Relaxed structures: VMoPtNi

In VMoPtNi, every V atom was replaced by Mn or Nb. Each began in the structure of VMoPtNi, and the atoms and the lattice relaxed within its symmetry.

VMoPtNi (Pmmm), relaxed in PBEsol (VASP):
{"group": "Pmmm", "cell": {"a": 3.598, "b": 3.752, "c": 3.922}, "sites": [["Mo", "1f", 0.5, 0.5, 0], ["Ni", "1g", 0, 0.5, 0.5], ["Pt", "1d", 0.5, 0, 0.5], ["V", "1a", 0, 0, 0]]}

NbMoPtNi (Pmmm), relaxed in PBEsol (VASP):
{"group": "Pmmm", "cell": {"a": 3.803, "b": 3.812, "c": 3.961}, "sites": [["Mo", "1f", 0.5, 0.5, 0], ["Nb", "1a", 0, 0, 0], ["Ni", "1g", 0, 0.5, 0.5], ["Pt", "1d", 0.5, 0, 0.5]]}

MnMoPtNi (Pmmm), held on the lattice of VMoPtNi, spin-polarized, relaxed in r2SCAN (VASP) (doubtful):
{"group": "Pmmm", "cell": {"a": 3.601, "b": 3.785, "c": 3.955}, "sites": [["Mn", "1a", 0, 0, 0], ["Mo", "1f", 0.5, 0.5, 0], ["Ni", "1g", 0, 0.5, 0.5], ["Pt", "1d", 0.5, 0, 0.5]]}

MnMoPtNi (Pmmm), held on the lattice of VMoPtNi, spin-polarized, relaxed in PBEsol (VASP) (doubtful):
{"group": "Pmmm", "cell": {"a": 3.598, "b": 3.752, "c": 3.921}, "sites": [["Mn", "1a", 0, 0, 0], ["Mo", "1f", 0.5, 0.5, 0], ["Ni", "1g", 0, 0.5, 0.5], ["Pt", "1d", 0.5, 0, 0.5]]}
